Relaxed structures: Cd5ZnSSe5

A uniaxial stress strained Cd5ZnSSe5 along [010]. Positive strain is tensile. Indices refer to the conventional cell of the ordered crystal (Pm). The atoms and the rest of the lattice relaxed, so that the only stress is the imposed one.

Cd5ZnSSe5 (Pm), relaxed in RPBE (SIESTA):
{"group": "Pm", "cell": {"a": 7.523, "b": 4.317, "c": 10.661, "beta": 90.05}, "sites": [["Cd", "1a", 0.0041, 0, 0.0121], ["Cd", "1a", 0.3264, 0, 0.6478], ["Cd", "1a", 0.655, 0, 0.338], ["Cd", "1b", 0.496, 0.5, 0.9928], ["Cd", "1b", 0.8372, 0.5, 0.6662], ["S", "1a", 0.3169, 0, 0.4049], ["Se", "1a", 0.0046, 0, 0.7578], ["Se", "1a", 0.6634, 0, 0.0843], ["Se", "1b", 0.1732, 0.5, 0.1031], ["Se", "1b", 0.4959, 0.5, 0.74], ["Se", "1b", 0.8508, 0.5, 0.4134], ["Zn", "1b", 0.1765, 0.5, 0.3396]]}

Cd5ZnSSe5 (Pm), +1.2% uniaxial strain along [010], relaxed in PBE (VASP):
{"group": "Pm", "cell": {"a": 7.407, "b": 4.333, "c": 10.527, "beta": 90.48}, "sites": [["Cd", "1a", 0.0058, 0, 0.0118], ["Cd", "1a", 0.3286, 0, 0.6486], ["Cd", "1a", 0.6564, 0, 0.3377], ["Cd", "1b", 0.4969, 0.5, 0.9944], ["Cd", "1b", 0.8383, 0.5, 0.6671], ["S", "1a", 0.3155, 0, 0.4041], ["Se", "1a", 0.0045, 0, 0.7572], ["Se", "1a", 0.6632, 0, 0.0835], ["Se", "1b", 0.1718, 0.5, 0.103], ["Se", "1b", 0.4953, 0.5, 0.7405], ["Se", "1b", 0.8497, 0.5, 0.413], ["Zn", "1b", 0.1741, 0.5, 0.3392]]}

Cd5ZnSSe5 (Pm), +1.2% uniaxial strain along [010], relaxed in RPBE (SIESTA):
{"group": "Pm", "cell": {"a": 7.479, "b": 4.37, "c": 10.636, "beta": 90.55}, "sites": [["Cd", "1a", 0.0052, 0, 0.0124], ["Cd", "1a", 0.3272, 0, 0.648], ["Cd", "1a", 0.6555, 0, 0.3382], ["Cd", "1b", 0.497, 0.5, 0.9932], ["Cd", "1b", 0.838, 0.5, 0.6669], ["S", "1a", 0.3163, 0, 0.4045], ["Se", "1a", 0.004, 0, 0.7574], ["Se", "1a", 0.6627, 0, 0.0838], ["Se", "1b", 0.1726, 0.5, 0.1027], ["Se", "1b", 0.4949, 0.5, 0.7397], ["Se", "1b", 0.85, 0.5, 0.4132], ["Zn", "1b", 0.1765, 0.5, 0.3399]]}

Cd5ZnSSe5 (Pm), +2.4% uniaxial strain along [010], relaxed in PBE (VASP):
{"group": "Pm", "cell": {"a": 7.366, "b": 4.384, "c": 10.501, "beta": 90.95}, "sites": [["Cd", "1a", 0.0069, 0, 0.0122], ["Cd", "1a", 0.3295, 0, 0.6488], ["Cd", "1a", 0.6567, 0, 0.3381], ["Cd", "1b", 0.4981, 0.5, 0.9948], ["Cd", "1b", 0.8392, 0.5, 0.6677], ["S", "1a", 0.3147, 0, 0.4037], ["Se", "1a", 0.0039, 0, 0.7569], ["Se", "1a", 0.6626, 0, 0.0832], ["Se", "1b", 0.1714, 0.5, 0.1025], ["Se", "1b", 0.4944, 0.5, 0.7402], ["Se", "1b", 0.8488, 0.5, 0.4129], ["Zn", "1b", 0.1738, 0.5, 0.339]]}

Cd5ZnSSe5 (Pm), +2.4% uniaxial strain along [010], relaxed in RPBE (SIESTA):
{"group": "Pm", "cell": {"a": 7.435, "b": 4.422, "c": 10.61, "beta": 91.06}, "sites": [["Cd", "1a", 0.0065, 0, 0.0128], ["Cd", "1a", 0.328, 0, 0.6482], ["Cd", "1a", 0.6559, 0, 0.3384], ["Cd", "1b", 0.4981, 0.5, 0.9936], ["Cd", "1b", 0.8388, 0.5, 0.6675], ["S", "1a", 0.3156, 0, 0.4042], ["Se", "1a", 0.0034, 0, 0.7571], ["Se", "1a", 0.6621, 0, 0.0833], ["Se", "1b", 0.1722, 0.5, 0.1024], ["Se", "1b", 0.4939, 0.5, 0.7393], ["Se", "1b", 0.8491, 0.5, 0.413], ["Zn", "1b", 0.1764, 0.5, 0.3401]]}

Cd5ZnSSe5 (Pm), +3.6% uniaxial strain along [010], relaxed in PBE (VASP):
{"group": "Pm", "cell": {"a": 7.325, "b": 4.436, "c": 10.475, "beta": 91.44}, "sites": [["Cd", "1a", 0.0079, 0, 0.0126], ["Cd", "1a", 0.3304, 0, 0.649], ["Cd", "1a", 0.6569, 0, 0.3385], ["Cd", "1b", 0.4993, 0.5, 0.9952], ["Cd", "1b", 0.8402, 0.5, 0.6684], ["S", "1a", 0.314, 0, 0.4034], ["Se", "1a", 0.0035, 0, 0.7565], ["Se", "1a", 0.662, 0, 0.0828], ["Se", "1b", 0.1709, 0.5, 0.1021], ["Se", "1b", 0.4936, 0.5, 0.7398], ["Se", "1b", 0.8479, 0.5, 0.4127], ["Zn", "1b", 0.1733, 0.5, 0.3391]]}

Cd5ZnSSe5 (Pm), +3.6% uniaxial strain along [010], relaxed in RPBE (SIESTA):
{"group": "Pm", "cell": {"a": 7.393, "b": 4.474, "c": 10.584, "beta": 91.59}, "sites": [["Cd", "1a", 0.0076, 0, 0.0132], ["Cd", "1a", 0.3287, 0, 0.6485], ["Cd", "1a", 0.6561, 0, 0.3387], ["Cd", "1b", 0.4991, 0.5, 0.994], ["Cd", "1b", 0.8397, 0.5, 0.6681], ["S", "1a", 0.315, 0, 0.4038], ["Se", "1a", 0.0028, 0, 0.7568], ["Se", "1a", 0.6615, 0, 0.0829], ["Se", "1b", 0.1718, 0.5, 0.102], ["Se", "1b", 0.4931, 0.5, 0.739], ["Se", "1b", 0.8483, 0.5, 0.4128], ["Zn", "1b", 0.1763, 0.5, 0.3402]]}

Cd5ZnSSe5 (Pm), +3.6% uniaxial strain along [010], other dimensions held, relaxed in PBE (VASP):
{"group": "Pm", "cell": {"a": 7.448, "b": 4.436, "c": 10.552, "beta": 90.02}, "sites": [["Cd", "1a", 0.0079, 0, 0.0118], ["Cd", "1a", 0.3301, 0, 0.6497], ["Cd", "1a", 0.6577, 0, 0.3381], ["Cd", "1b", 0.4998, 0.5, 0.996], ["Cd", "1b", 0.8387, 0.5, 0.6682], ["S", "1a", 0.3153, 0, 0.4041], ["Se", "1a", 0.0022, 0, 0.7558], ["Se", "1a", 0.663, 0, 0.0827], ["Se", "1b", 0.1706, 0.5, 0.1016], ["Se", "1b", 0.4934, 0.5, 0.7405], ["Se", "1b", 0.8479, 0.5, 0.4127], ["Zn", "1b", 0.1733, 0.5, 0.3387]]}

Cd5ZnSSe5 (Pm), +3.6% uniaxial strain along [010], other dimensions held, relaxed in RPBE (SIESTA):
{"group": "Pm", "cell": {"a": 7.523, "b": 4.474, "c": 10.658, "beta": 90.04}, "sites": [["Cd", "1a", 0.0078, 0, 0.0126], ["Cd", "1a", 0.3291, 0, 0.6491], ["Cd", "1a", 0.6559, 0, 0.3384], ["Cd", "1b", 0.5, 0.5, 0.9948], ["Cd", "1b", 0.8388, 0.5, 0.668], ["S", "1a", 0.3156, 0, 0.4045], ["Se", "1a", 0.0021, 0, 0.7562], ["Se", "1a", 0.6628, 0, 0.0827], ["Se", "1b", 0.1715, 0.5, 0.1016], ["Se", "1b", 0.4935, 0.5, 0.7397], ["Se", "1b", 0.8478, 0.5, 0.4128], ["Zn", "1b", 0.1751, 0.5, 0.3396]]}
